Relaxed structures: Pb5CdS3Te3

In Pb5CdS3Te3, every Cd atom was replaced by Zn, Sn or Hg. Each began in the structure of Pb5CdS3Te3, and the atoms and the lattice relaxed within its symmetry.

Pb5CdS3Te3 (P3m1), unstable to distortion according to a learned potential, relaxed in PBEsol (VASP):
{"group": "P3m1", "cell": {"a": 4.309, "c": 21.074}, "sites": [["Cd", "1a", 0, 0, 0.5593], ["Pb", "1a", 0, 0, 0.1085], ["Pb", "1b", "1/3", "2/3", 0.2625], ["Pb", "1b", "1/3", "2/3", 0.7332], ["Pb", "1c", "2/3", "1/3", 0.4168], ["Pb", "1c", "2/3", "1/3", 0.9203], ["S", "1a", 0, 0, 0.3395], ["S", "1b", "1/3", "2/3", 0.4957], ["S", "1c", "2/3", "1/3", 0.1844], ["Te", "1a", 0, 0, 0.827], ["Te", "1b", "1/3", "2/3", 0.0142], ["Te", "1c", "2/3", "1/3", 0.6386]]}

Pb5CdS3Te3 (P3m1), unstable to distortion according to a learned potential, relaxed in WC (GPAW):
{"group": "P3m1", "cell": {"a": 4.303, "c": 21.037}, "sites": [["Cd", "1a", 0, 0, 0.5593], ["Pb", "1a", 0, 0, 0.1084], ["Pb", "1b", "1/3", "2/3", 0.2624], ["Pb", "1b", "1/3", "2/3", 0.7331], ["Pb", "1c", "2/3", "1/3", 0.4169], ["Pb", "1c", "2/3", "1/3", 0.9202], ["S", "1a", 0, 0, 0.3396], ["S", "1b", "1/3", "2/3", 0.496], ["S", "1c", "2/3", "1/3", 0.1844], ["Te", "1a", 0, 0, 0.827], ["Te", "1b", "1/3", "2/3", 0.0141], ["Te", "1c", "2/3", "1/3", 0.6385]]}

Pb5CdS3Te3 (P3m1), unstable to distortion according to a learned potential, relaxed in r2SCAN+rVV10 (VASP):
{"group": "P3m1", "cell": {"a": 4.344, "c": 21.244}, "sites": [["Cd", "1a", 0, 0, 0.5597], ["Pb", "1a", 0, 0, 0.1082], ["Pb", "1b", "1/3", "2/3", 0.2623], ["Pb", "1b", "1/3", "2/3", 0.7334], ["Pb", "1c", "2/3", "1/3", 0.4168], ["Pb", "1c", "2/3", "1/3", 0.9204], ["S", "1a", 0, 0, 0.3394], ["S", "1b", "1/3", "2/3", 0.4953], ["S", "1c", "2/3", "1/3", 0.1844], ["Te", "1a", 0, 0, 0.8271], ["Te", "1b", "1/3", "2/3", 0.0141], ["Te", "1c", "2/3", "1/3", 0.6389]]}

Pb5CdS3Te3 (P3m1), unstable to distortion according to a learned potential, relaxed in vdW-DF (SIESTA):
{"group": "P3m1", "cell": {"a": 4.496, "c": 22.047}, "sites": [["Cd", "1a", 0, 0, 0.5621], ["Pb", "1a", 0, 0, 0.1081], ["Pb", "1b", "1/3", "2/3", 0.2629], ["Pb", "1b", "1/3", "2/3", 0.7345], ["Pb", "1c", "2/3", "1/3", 0.4181], ["Pb", "1c", "2/3", "1/3", 0.921], ["S", "1a", 0, 0, 0.3383], ["S", "1b", "1/3", "2/3", 0.4947], ["S", "1c", "2/3", "1/3", 0.1828], ["Te", "1a", 0, 0, 0.8261], ["Te", "1b", "1/3", "2/3", 0.0127], ["Te", "1c", "2/3", "1/3", 0.6387]]}

Pb5ZnS3Te3 (P3m1), unstable to distortion according to a learned potential, relaxed in PBEsol (VASP):
{"group": "P3m1", "cell": {"a": 4.269, "c": 21.03}, "sites": [["Pb", "1a", 0, 0, 0.1107], ["Pb", "1b", "1/3", "2/3", 0.2676], ["Pb", "1b", "1/3", "2/3", 0.7301], ["Pb", "1c", "2/3", "1/3", 0.4248], ["Pb", "1c", "2/3", "1/3", 0.9198], ["S", "1a", 0, 0, 0.3403], ["S", "1b", "1/3", "2/3", 0.4984], ["S", "1c", "2/3", "1/3", 0.1825], ["Te", "1a", 0, 0, 0.8208], ["Te", "1b", "1/3", "2/3", 0.0106], ["Te", "1c", "2/3", "1/3", 0.6279], ["Zn", "1a", 0, 0, 0.5666]]}

Pb5ZnS3Te3 (P3m1), unstable to distortion according to a learned potential, relaxed in WC (GPAW):
{"group": "P3m1", "cell": {"a": 4.264, "c": 20.993}, "sites": [["Pb", "1a", 0, 0, 0.1106], ["Pb", "1b", "1/3", "2/3", 0.2676], ["Pb", "1b", "1/3", "2/3", 0.7301], ["Pb", "1c", "2/3", "1/3", 0.4248], ["Pb", "1c", "2/3", "1/3", 0.9198], ["S", "1a", 0, 0, 0.3403], ["S", "1b", "1/3", "2/3", 0.4984], ["S", "1c", "2/3", "1/3", 0.1824], ["Te", "1a", 0, 0, 0.8208], ["Te", "1b", "1/3", "2/3", 0.0105], ["Te", "1c", "2/3", "1/3", 0.628], ["Zn", "1a", 0, 0, 0.5668]]}

Pb5SnS3Te3 (P3m1), relaxed in PBEsol (VASP):
{"group": "P3m1", "cell": {"a": 4.343, "c": 21.286}, "sites": [["Pb", "1a", 0, 0, 0.1083], ["Pb", "1b", "1/3", "2/3", 0.2593], ["Pb", "1b", "1/3", "2/3", 0.7378], ["Pb", "1c", "2/3", "1/3", 0.4113], ["Pb", "1c", "2/3", "1/3", 0.923], ["S", "1a", 0, 0, 0.3368], ["S", "1b", "1/3", "2/3", 0.4894], ["S", "1c", "2/3", "1/3", 0.184], ["Sn", "1a", 0, 0, 0.5571], ["Te", "1a", 0, 0, 0.8312], ["Te", "1b", "1/3", "2/3", 0.0159], ["Te", "1c", "2/3", "1/3", 0.6458]]}

Pb5SnS3Te3 (P3m1), relaxed in WC (GPAW):
{"group": "P3m1", "cell": {"a": 4.337, "c": 21.251}, "sites": [["Pb", "1a", 0, 0, 0.1081], ["Pb", "1b", "1/3", "2/3", 0.2592], ["Pb", "1b", "1/3", "2/3", 0.7378], ["Pb", "1c", "2/3", "1/3", 0.4112], ["Pb", "1c", "2/3", "1/3", 0.9229], ["S", "1a", 0, 0, 0.3369], ["S", "1b", "1/3", "2/3", 0.4896], ["S", "1c", "2/3", "1/3", 0.1842], ["Sn", "1a", 0, 0, 0.5571], ["Te", "1a", 0, 0, 0.8313], ["Te", "1b", "1/3", "2/3", 0.016], ["Te", "1c", "2/3", "1/3", 0.646]]}

Pb5HgS3Te3 (P3m1), unstable to distortion according to a learned potential, relaxed in r2SCAN (VASP):
{"group": "P3m1", "cell": {"a": 4.389, "c": 21.418}, "sites": [["Hg", "1a", 0, 0, 0.5673], ["Pb", "1a", 0, 0, 0.111], ["Pb", "1b", "1/3", "2/3", 0.2658], ["Pb", "1b", "1/3", "2/3", 0.737], ["Pb", "1c", "2/3", "1/3", 0.4209], ["Pb", "1c", "2/3", "1/3", 0.9235], ["S", "1a", 0, 0, 0.3344], ["S", "1b", "1/3", "2/3", 0.4886], ["S", "1c", "2/3", "1/3", 0.1791], ["Te", "1a", 0, 0, 0.8244], ["Te", "1b", "1/3", "2/3", 0.0105], ["Te", "1c", "2/3", "1/3", 0.6375]]}

Pb5HgS3Te3 (P3m1), unstable to distortion according to a learned potential, relaxed in PBEsol (VASP):
{"group": "P3m1", "cell": {"a": 4.324, "c": 21.018}, "sites": [["Hg", "1a", 0, 0, 0.5616], ["Pb", "1a", 0, 0, 0.1097], ["Pb", "1b", "1/3", "2/3", 0.2638], ["Pb", "1b", "1/3", "2/3", 0.7341], ["Pb", "1c", "2/3", "1/3", 0.4183], ["Pb", "1c", "2/3", "1/3", 0.9213], ["S", "1a", 0, 0, 0.3378], ["S", "1b", "1/3", "2/3", 0.4919], ["S", "1c", "2/3", "1/3", 0.1828], ["Te", "1a", 0, 0, 0.8266], ["Te", "1b", "1/3", "2/3", 0.0133], ["Te", "1c", "2/3", "1/3", 0.6388]]}

Pb5HgS3Te3 (P3m1), unstable to distortion according to a learned potential, relaxed in WC (GPAW):
{"group": "P3m1", "cell": {"a": 4.319, "c": 20.99}, "sites": [["Hg", "1a", 0, 0, 0.5614], ["Pb", "1a", 0, 0, 0.1094], ["Pb", "1b", "1/3", "2/3", 0.2635], ["Pb", "1b", "1/3", "2/3", 0.7343], ["Pb", "1c", "2/3", "1/3", 0.4177], ["Pb", "1c", "2/3", "1/3", 0.9212], ["S", "1a", 0, 0, 0.3378], ["S", "1b", "1/3", "2/3", 0.492], ["S", "1c", "2/3", "1/3", 0.1829], ["Te", "1a", 0, 0, 0.8269], ["Te", "1b", "1/3", "2/3", 0.0135], ["Te", "1c", "2/3", "1/3", 0.6393]]}

Pb5HgS3Te3 (P3m1), unstable to distortion according to a learned potential, relaxed in r2SCAN+rVV10 (VASP):
{"group": "P3m1", "cell": {"a": 4.364, "c": 21.19}, "sites": [["Hg", "1a", 0, 0, 0.5638], ["Pb", "1a", 0, 0, 0.1103], ["Pb", "1b", "1/3", "2/3", 0.2646], ["Pb", "1b", "1/3", "2/3", 0.7352], ["Pb", "1c", "2/3", "1/3", 0.4193], ["Pb", "1c", "2/3", "1/3", 0.9222], ["S", "1a", 0, 0, 0.3364], ["S", "1b", "1/3", "2/3", 0.4902], ["S", "1c", "2/3", "1/3", 0.1816], ["Te", "1a", 0, 0, 0.8256], ["Te", "1b", "1/3", "2/3", 0.0123], ["Te", "1c", "2/3", "1/3", 0.6384]]}

Pb5HgS3Te3 (P3m1), unstable to distortion according to a learned potential, relaxed in TM (VASP):
{"group": "P3m1", "cell": {"a": 4.353, "c": 21.021}, "sites": [["Hg", "1a", 0, 0, 0.5614], ["Pb", "1a", 0, 0, 0.1099], ["Pb", "1b", "1/3", "2/3", 0.2642], ["Pb", "1b", "1/3", "2/3", 0.7336], ["Pb", "1c", "2/3", "1/3", 0.4188], ["Pb", "1c", "2/3", "1/3", 0.9212], ["S", "1a", 0, 0, 0.3383], ["S", "1b", "1/3", "2/3", 0.492], ["S", "1c", "2/3", "1/3", 0.1833], ["Te", "1a", 0, 0, 0.826], ["Te", "1b", "1/3", "2/3", 0.0134], ["Te", "1c", "2/3", "1/3", 0.6381]]}

Pb5HgS3Te3 (P3m1), unstable to distortion according to a learned potential, relaxed in vdW-DF (SIESTA):
{"group": "P3m1", "cell": {"a": 4.513, "c": 22.217}, "sites": [["Hg", "1a", 0, 0, 0.5677], ["Pb", "1a", 0, 0, 0.1112], ["Pb", "1b", "1/3", "2/3", 0.2662], ["Pb", "1b", "1/3", "2/3", 0.7382], ["Pb", "1c", "2/3", "1/3", 0.4215], ["Pb", "1c", "2/3", "1/3", 0.9241], ["S", "1a", 0, 0, 0.3339], ["S", "1b", "1/3", "2/3", 0.489], ["S", "1c", "2/3", "1/3", 0.1783], ["Te", "1a", 0, 0, 0.8238], ["Te", "1b", "1/3", "2/3", 0.0094], ["Te", "1c", "2/3", "1/3", 0.6368]]}

Pb5ZnS3Te3 (P3m1), held on the lattice of Pb5CdS3Te3, relaxed in r2SCAN (VASP):
{"group": "P3m1", "cell": {"a": 4.365, "c": 21.373}, "sites": [["Pb", "1a", 0, 0, 0.1127], ["Pb", "1b", "1/3", "2/3", 0.2698], ["Pb", "1b", "1/3", "2/3", 0.7341], ["Pb", "1c", "2/3", "1/3", 0.4271], ["Pb", "1c", "2/3", "1/3", 0.923], ["S", "1a", 0, 0, 0.3355], ["S", "1b", "1/3", "2/3", 0.493], ["S", "1c", "2/3", "1/3", 0.178], ["Te", "1a", 0, 0, 0.8187], ["Te", "1b", "1/3", "2/3", 0.0077], ["Te", "1c", "2/3", "1/3", 0.6255], ["Zn", "1a", 0, 0, 0.5747]]}

Pb5ZnS3Te3 (P3m1), held on the lattice of Pb5CdS3Te3, relaxed in PBEsol (VASP):
{"group": "P3m1", "cell": {"a": 4.309, "c": 21.075}, "sites": [["Pb", "1a", 0, 0, 0.1114], ["Pb", "1b", "1/3", "2/3", 0.2683], ["Pb", "1b", "1/3", "2/3", 0.7313], ["Pb", "1c", "2/3", "1/3", 0.4256], ["Pb", "1c", "2/3", "1/3", 0.9207], ["S", "1a", 0, 0, 0.3389], ["S", "1b", "1/3", "2/3", 0.4968], ["S", "1c", "2/3", "1/3", 0.1811], ["Te", "1a", 0, 0, 0.8202], ["Te", "1b", "1/3", "2/3", 0.0097], ["Te", "1c", "2/3", "1/3", 0.627], ["Zn", "1a", 0, 0, 0.5689]]}

Pb5ZnS3Te3 (P3m1), held on the lattice of Pb5CdS3Te3, relaxed in WC (GPAW):
{"group": "P3m1", "cell": {"a": 4.303, "c": 21.036}, "sites": [["Pb", "1a", 0, 0, 0.1113], ["Pb", "1b", "1/3", "2/3", 0.2682], ["Pb", "1b", "1/3", "2/3", 0.7312], ["Pb", "1c", "2/3", "1/3", 0.4255], ["Pb", "1c", "2/3", "1/3", 0.9207], ["S", "1a", 0, 0, 0.3389], ["S", "1b", "1/3", "2/3", 0.4969], ["S", "1c", "2/3", "1/3", 0.1811], ["Te", "1a", 0, 0, 0.8203], ["Te", "1b", "1/3", "2/3", 0.0097], ["Te", "1c", "2/3", "1/3", 0.6271], ["Zn", "1a", 0, 0, 0.569]]}
